Relaxed structures: In2Al2P3Sb

In In2Al2P3Sb, one P atom in 12 (site 2 of 3) was replaced by Ge or As. All runs used one cell of 32 atoms, in which the atoms and the lattice relaxed.

In2Al2P3Sb (Pm), relaxed in PBEsol (VASP):
{"group": "Pm", "cell": {"a": 5.847, "b": 4.129, "c": 8.229, "beta": 90.32}, "sites": [["Al", "1a", 0.0144, 0, 0.4881], ["Al", "1b", 0.4576, 0.5, 0.745], ["In", "1a", 0.0127, 0, 0.009], ["In", "1b", 0.5145, 0.5, 0.259], ["P", "1a", 0.7689, 0, 0.2617], ["P", "1b", 0.2324, 0.5, 0.5006], ["P", "1b", 0.267, 0.5, 0.9997], ["Sb", "1a", 0.7324, 0, 0.7369]]}

Ge substituting for P (site 2 of 3) in In2Al2P3Sb (Pm), 1 in 12, relaxed in PBEsol (VASP):
32
Lattice="5.8517 0 8.2506 -5.868 8.2623 0.0115 -5.868 -8.2623 0.0115" pbc="T T T"
In -5.783 -4.141 0.087
In -11.651 0.01 0.098
In -5.79 0.002 0.081
P -4.288 2.066 0.072
In -5.79 4.129 0.081
In -8.723 -2.052 2.137
In -2.855 -2.079 2.126
In -2.882 -6.197 2.173
P -7.237 -4.112 2.162
P -7.226 0.007 2.158
P -1.369 -0.02 2.15
In -2.83 2.066 2.184
P -7.226 4.124 2.158
Al -5.793 -4.059 4.02
Al 0.075 -0.072 4.009
Al -5.799 0.022 4.026
Al -5.799 4.109 4.026
P 1.364 -2.115 4.125
P -4.504 -2.017 4.137
P -4.51 2.066 4.149
Ge 1.322 2.066 4.178
Sb -1.567 -4.127 6.098
Al 2.653 -2.061 6.148
Sb -1.573 -0.01 6.087
Sb 4.301 -0.004 6.086
Al -3.201 2.066 6.148
Sb -1.573 4.142 6.087
Al -3.215 -2.07 6.159
Al 2.669 2.066 6.23
P 1.548 -2.068 8.249
P -4.32 -2.063 8.26
P -4.295 2.066 8.252

As substituting for P (site 2 of 3) in In2Al2P3Sb (Pm), 1 in 12, relaxed in PBEsol (VASP):
32
Lattice="5.8395 0 8.2316 -5.8613 8.2817 0.0154 -5.8613 -8.2817 0.0154" pbc="T T T"
P -4.296 2.07 0.036
In -5.781 -4.139 0.09
In -11.643 -0.002 0.105
In -5.779 -0.003 0.087
In -5.779 4.144 0.087
In -8.718 -2.065 2.149
In -2.857 -2.076 2.134
In -8.683 2.07 2.117
P -7.233 -4.131 2.166
P -7.213 -0.007 2.169
P -1.372 -0.01 2.151
In -2.847 2.07 2.159
P -7.213 4.147 2.169
Al -5.822 -4.077 4.037
Al 0.039 -0.064 4.022
Al -5.789 0.01 4.037
Al -5.789 4.131 4.037
P 1.355 -2.094 4.123
P -4.507 -2.047 4.139
P -4.511 2.07 4.142
As 1.345 2.07 4.13
Sb -1.575 -4.13 6.086
Al 2.662 -2.07 6.14
Sb -1.593 -0.004 6.09
Sb 4.286 -0.011 6.07
Al -3.196 2.07 6.146
Sb -1.593 4.145 6.09
Al -3.199 -2.07 6.156
Al 2.707 2.07 6.198
P 1.541 -2.071 8.238
P -4.319 2.07 8.243
P -4.32 -2.07 8.254
